Relaxed structures: FeCo3S8

In FeCo3S8, one S atom in 16 (next to 3 Co and 1 S) was replaced by P, Cl or Se. All runs used one cell of 24 atoms, in which the atoms and the lattice relaxed.

FeCo3S8 (R-3), spin-polarized, relaxed in PBE (VASP):
{"group": "R-3", "cell": {"a": 7.747, "c": 9.493}, "sites": [["Co", "9e", 0, 0.5, 0], ["Fe", "3a", 0, 0, 0], ["S", "6c", 0, 0, 0.3882], ["S", "18f", 0.0151, 0.2542, 0.8725]]}

P substituting for S (next to 3 Co and 1 S) in FeCo3S8 (R-3), 1 in 16, spin-polarized, relaxed in PBE (VASP):
{"group": "R3", "cell": {"a": 7.719, "c": 18.973}, "sites": [["Co", "9b", 0.167, 0.335, 0.8334], ["Co", "9b", 0.1673, 0.3346, 0.3337], ["Fe", "3a", 0, 0, 0], ["Fe", "3a", 0, 0, 0.4999], ["P", "3a", 0, 0, 0.1929], ["S", "3a", 0, 0, 0.3066], ["S", "3a", 0, 0, 0.6931], ["S", "3a", 0, 0, 0.8056], ["S", "9b", 0.0135, 0.2528, 0.0643], ["S", "9b", 0.0138, 0.2552, 0.5633], ["S", "9b", 0.0927, 0.6802, 0.6025], ["S", "9b", 0.0928, 0.6814, 0.1035]]}

Cl substituting for S (next to 3 Co and 1 S) in FeCo3S8 (R-3), 1 in 16, spin-polarized, relaxed in PBE (VASP):
{"group": "R3", "cell": {"a": 7.723, "c": 19.197}, "sites": [["Cl", "3a", 0, 0, 0.1826], ["Co", "9b", 0.0091, 0.5052, 0.4981], ["Co", "9b", 0.1671, 0.3359, 0.3341], ["Fe", "3a", 0, 0, 0.5008], ["Fe", "3a", 0, 0, 0.9993], ["S", "3a", 0, 0, 0.3248], ["S", "3a", 0, 0, 0.6926], ["S", "3a", 0, 0, 0.8066], ["S", "9b", 0.0132, 0.2546, 0.0624], ["S", "9b", 0.0135, 0.2543, 0.5638], ["S", "9b", 0.0916, 0.6795, 0.6027], ["S", "9b", 0.0918, 0.6781, 0.1034]]}

Se substituting for S (next to 3 Co and 1 S) in FeCo3S8 (R-3), 1 in 16, spin-polarized, relaxed in PBE (VASP):
{"group": "R3", "cell": {"a": 7.777, "c": 19.084}, "sites": [["Co", "9b", 0.0001, 0.5, 0.9996], ["Co", "9b", 0.1707, 0.8292, 0.8342], ["Fe", "3a", 0, 0, 0.4998], ["Fe", "3a", 0, 0, 0.9997], ["S", "3a", 0, 0, 0.1952], ["S", "3a", 0, 0, 0.3071], ["S", "3a", 0, 0, 0.6893], ["S", "9b", 0.0146, 0.7604, 0.5633], ["S", "9b", 0.0149, 0.7615, 0.0637], ["S", "9b", 0.0933, 0.4117, 0.6031], ["S", "9b", 0.0947, 0.4114, 0.103], ["Se", "3a", 0, 0, 0.8083]]}
